Relaxed structures: Ti5Al2C3

One point defect at a time was put into Ti5Al2C3: Al-on-Ti antisite (site 3 of 3); O interstitial. The perfect cell has 40 atoms. Its lattice was held, and the atoms relaxed.

A neutral Al-on-Ti antisite (site 3 of 3) in Ti5Al2C3 (R-3m), 40-atom cell, relaxed in LDA:
{"group": "R3m", "cell": {"a": 6.046, "c": 47.734}, "sites": [["Al", "3a", 0, 0, 0.0963], ["Al", "3a", 0, 0, 0.1897], ["Al", "3a", 0, 0, 0.9038], ["Al", "9b", 0.0012, 0.5006, 0.0962], ["Al", "9b", 0.1677, 0.3354, 0.2375], ["C", "3a", 0, 0, 0.3599], ["C", "3a", 0, 0, 0.5001], ["C", "3a", 0, 0, 0.64], ["C", "9b", 0.0002, 0.5001, 0.36], ["C", "9b", 0.0005, 0.5003, 0.64], ["C", "9b", 0.0049, 0.5025, 0.4997], ["Ti", "3a", 0, 0, 0.2848], ["Ti", "3a", 0, 0, 0.7156], ["Ti", "3a", 0, 0, 0.8094], ["Ti", "3a", 0, 0, 0.9999], ["Ti", "9b", 0.0005, 0.5002, 0.1904], ["Ti", "9b", 0.0019, 0.501, 0.81], ["Ti", "9b", 0.1667, 0.3334, 0.0488], ["Ti", "9b", 0.1667, 0.3335, 0.6177], ["Ti", "9b", 0.1669, 0.3339, 0.3333]]}

A neutral O interstitial in Ti5Al2C3 (R-3m), 40-atom cell, relaxed in LDA:
{"group": "R3m", "cell": {"a": 6.046, "c": 47.734}, "sites": [["Al", "3a", 0, 0, 0.3998], ["Al", "3a", 0, 0, 0.5921], ["Al", "9b", 0.0003, 0.5001, 0.3998], ["Al", "9b", 0.0239, 0.5119, 0.5921], ["C", "3a", 0, 0, 0.1362], ["C", "3a", 0, 0, 0.8558], ["C", "3a", 0, 0, 0.9961], ["C", "9b", 0.0003, 0.5001, 0.1361], ["C", "9b", 0.0017, 0.5008, 0.8562], ["C", "9b", 0.0018, 0.5009, 0.9956], ["O", "3a", 0, 0, 0.2582], ["Ti", "3a", 0, 0, 0.213], ["Ti", "3a", 0, 0, 0.3039], ["Ti", "3a", 0, 0, 0.496], ["Ti", "3a", 0, 0, 0.6859], ["Ti", "3a", 0, 0, 0.7806], ["Ti", "9b", 0.0001, 0.5001, 0.7806], ["Ti", "9b", 0.1668, 0.3337, 0.5446], ["Ti", "9b", 0.1672, 0.3343, 0.639], ["Ti", "9b", 0.1672, 0.3344, 0.8295], ["Ti", "9b", 0.1675, 0.335, 0.0193]]}
